Relaxed structures: MoReS2Se2

In MoReS2Se2, every Mo atom was replaced by Nb, Sn or Ta. Each began in the structure of MoReS2Se2, and the atoms and the lattice relaxed within its symmetry.

MoReS2Se2 (P3m1), unstable to distortion according to a learned potential, relaxed in LDA (SIESTA):
{"group": "P3m1", "cell": {"a": 3.164, "c": 12.339}, "sites": [["Mo", "1b", "1/3", "2/3", 0.2387], ["Re", "1c", "2/3", "1/3", 0.7652], ["S", "1b", "1/3", "2/3", 0.8848], ["S", "1c", "2/3", "1/3", 0.1145], ["Se", "1b", "1/3", "2/3", 0.6177], ["Se", "1c", "2/3", "1/3", 0.3791]]}

NbReS2Se2 (P3m1), unstable to distortion according to a learned potential, relaxed in LDA (SIESTA):
{"group": "P3m1", "cell": {"a": 3.289, "c": 11.829}, "sites": [["Nb", "1b", "1/3", "2/3", 0.2403], ["Re", "1c", "2/3", "1/3", 0.7609], ["S", "1b", "1/3", "2/3", 0.8811], ["S", "1c", "2/3", "1/3", 0.1109], ["Se", "1b", "1/3", "2/3", 0.6197], ["Se", "1c", "2/3", "1/3", 0.3872]]}

SnReS2Se2 (P3m1), unstable to distortion according to a learned potential, relaxed in PBE+D3(BJ) (GPAW):
{"group": "P3m1", "cell": {"a": 3.485, "c": 11.884}, "sites": [["Re", "1c", "2/3", "1/3", 0.759], ["S", "1b", "1/3", "2/3", 0.8733], ["S", "1c", "2/3", "1/3", 0.1059], ["Se", "1b", "1/3", "2/3", 0.6274], ["Se", "1c", "2/3", "1/3", 0.3928], ["Sn", "1b", "1/3", "2/3", 0.2416]]}

SnReS2Se2 (P3m1), unstable to distortion according to a learned potential, relaxed in LDA (SIESTA):
{"group": "P3m1", "cell": {"a": 3.453, "c": 11.703}, "sites": [["Re", "1c", "2/3", "1/3", 0.7615], ["S", "1b", "1/3", "2/3", 0.8766], ["S", "1c", "2/3", "1/3", 0.1005], ["Se", "1b", "1/3", "2/3", 0.6264], ["Se", "1c", "2/3", "1/3", 0.3959], ["Sn", "1b", "1/3", "2/3", 0.2391]]}

TaReS2Se2 (P3m1), unstable to distortion according to a learned potential, relaxed in PBE+D3(BJ) (GPAW):
{"group": "P3m1", "cell": {"a": 3.323, "c": 11.96}, "sites": [["Re", "1c", "2/3", "1/3", 0.7592], ["S", "1b", "1/3", "2/3", 0.8781], ["S", "1c", "2/3", "1/3", 0.1131], ["Se", "1b", "1/3", "2/3", 0.6221], ["Se", "1c", "2/3", "1/3", 0.3862], ["Ta", "1b", "1/3", "2/3", 0.2414]]}

TaReS2Se2 (P3m1), unstable to distortion according to a learned potential, relaxed in LDA (SIESTA):
{"group": "P3m1", "cell": {"a": 3.286, "c": 11.83}, "sites": [["Re", "1c", "2/3", "1/3", 0.7607], ["S", "1b", "1/3", "2/3", 0.8809], ["S", "1c", "2/3", "1/3", 0.1119], ["Se", "1b", "1/3", "2/3", 0.6197], ["Se", "1c", "2/3", "1/3", 0.3866], ["Ta", "1b", "1/3", "2/3", 0.2403]]}
